Relaxed structures: InGaAl2PAs3

In InGaAl2PAs3, one Al atom in 8 was replaced by Zn or Hg. All runs used one cell of 32 atoms, in which the atoms and the lattice relaxed.

Zn substituting for Al in InGaAl2PAs3 (Amm2), 1 in 8, relaxed in PBEsol (VASP):
32
Lattice="0 -8.1177 -0.0128 8.0393 -4.0499 5.7147 -8.0393 4.0678 5.7275" pbc="T T T"
In -0.017 -0.03 0.033
As 0.01 -6.012 1.468
As 0.028 -2.137 1.495
Al -2.001 -6.144 2.873
Al 2.01 -6.135 2.914
Al -1.985 -1.961 2.87
Zn 2.01 -1.888 2.9
As -1.994 -4.053 4.133
As 2.01 -4.011 4.085
P 2.01 -8.1 4.293
P 6.014 -8.115 4.282
P -6.029 0.007 4.305
P -1.994 0.002 4.294
Ga 0.026 -8.097 5.655
Ga 3.994 -8.097 5.655
In -4.003 -4.08 5.748
In 0.039 -4.062 5.723
In 3.981 -4.062 5.723
Ga -4.004 0.021 5.676
As 4.021 -10.055 7.183
As -0.002 -6.168 7.213
As 4.022 -6.168 7.213
As -4.03 -1.944 7.196
As -0.001 -1.938 7.196
As -4.047 1.931 7.222
Al -2.035 -6.011 8.585
Al 2.01 -6.014 8.615
Al -2.019 -2.077 8.6
Al 2.01 -2.075 8.605
As 2.01 -8.11 9.867
As -2.025 0.015 9.861
Ga -0.016 -4.029 11.391

Hg substituting for Al in InGaAl2PAs3 (Amm2), 1 in 8, relaxed in PBEsol (VASP):
32
Lattice="0 -8.131 -0.0484 8.1044 -4.0315 5.7201 -8.1044 4.0995 5.7685" pbc="T T T"
As 0.003 -6.037 1.44
As -0.072 -2.168 1.404
Al -2.013 -6.137 2.853
Al 2.026 -6.124 2.855
Al -2 -1.953 2.878
Hg 2.026 -1.801 2.903
As -1.997 -4.048 4.129
As 2.026 -4.096 4.176
P 6.039 -8.118 4.252
P -6.078 0.014 4.313
P -1.987 0.013 4.3
P 2.026 -7.972 4.391
Ga 0 -8.055 5.686
Ga 4.053 -8.055 5.686
In -4.03 -4.051 5.713
In 8.082 -4.051 5.713
In 0.007 -4.033 5.746
In 4.045 -4.033 5.746
Ga -4.022 0.006 5.659
As 4.056 -10.04 7.181
As -4.055 -1.938 7.209
As -0.003 -1.909 7.229
As -3.98 1.932 7.173
As -0.007 -6.134 7.254
As 4.059 -6.134 7.254
Al -2.052 -5.985 8.598
Al 2.026 -5.99 8.626
Al -2.039 -2.037 8.622
Al 2.026 -2.039 8.626
As 2.026 -8.094 9.872
As -2.056 0.051 9.897
Ga -0.03 -4.025 11.379
